Relaxed structures: Au3Ag2Cu2Al2

In Au3Ag2Cu2Al2, every Ag atom was replaced by Pd or Sn. Each began in the structure of Au3Ag2Cu2Al2, and the atoms and the lattice relaxed within its symmetry.

Au3Ag2Cu2Al2 (P3m1), unstable to distortion according to a learned potential, relaxed in PBEsol (GPAW):
{"group": "P3m1", "cell": {"a": 4.398, "c": 8.233}, "sites": [["Ag", "1a", 0, 0, 0.3434], ["Ag", "1c", "2/3", "1/3", 0.4564], ["Al", "1b", "1/3", "2/3", 0.5656], ["Al", "1c", "2/3", "1/3", 0.1085], ["Au", "1a", 0, 0, 0.9921], ["Au", "1b", "1/3", "2/3", 0.2066], ["Au", "1c", "2/3", "1/3", 0.788], ["Cu", "1a", 0, 0, 0.6649], ["Cu", "1b", "1/3", "2/3", 0.8745]]}
